Relaxed structures: WSe2

Sheets with different numbers of (001) layers were taken from layered WSe2, stacked as in the bulk. Each sheet stands free in vacuum, and its atoms and in-plane lattice relaxed.

A sheet of WSe2 (Pmn21), 1 layer, relaxed in PBE+D3(BJ) (GPAW):
6
Lattice="5.9031 0 0 0 3.2637 0 0 0 16.7773" pbc="T T F"
Se 0.709 0 6.494
Se 3.718 1.632 6.974
W 0.087 1.632 8.313
W 2.335 0 8.464
Se 4.607 0 9.803
Se 1.713 1.632 10.282

A sheet of WSe2 (Pmn21), 2 layers, relaxed in PBE+D3(BJ) (GPAW):
12
Lattice="5.898 0 0 0 3.2803 0 0 0 23.0897" pbc="T T F"
Se 0.724 0 6.497
Se 3.713 1.64 6.975
W 0.094 1.64 8.304
W 2.34 0 8.473
Se 4.619 0 9.777
Se 1.716 1.64 10.276
Se 5.16 1.64 12.812
Se 2.189 0 13.312
W 5.804 0 14.611
W 3.558 1.64 14.789
Se 1.278 1.64 16.114
Se 4.193 0 16.594
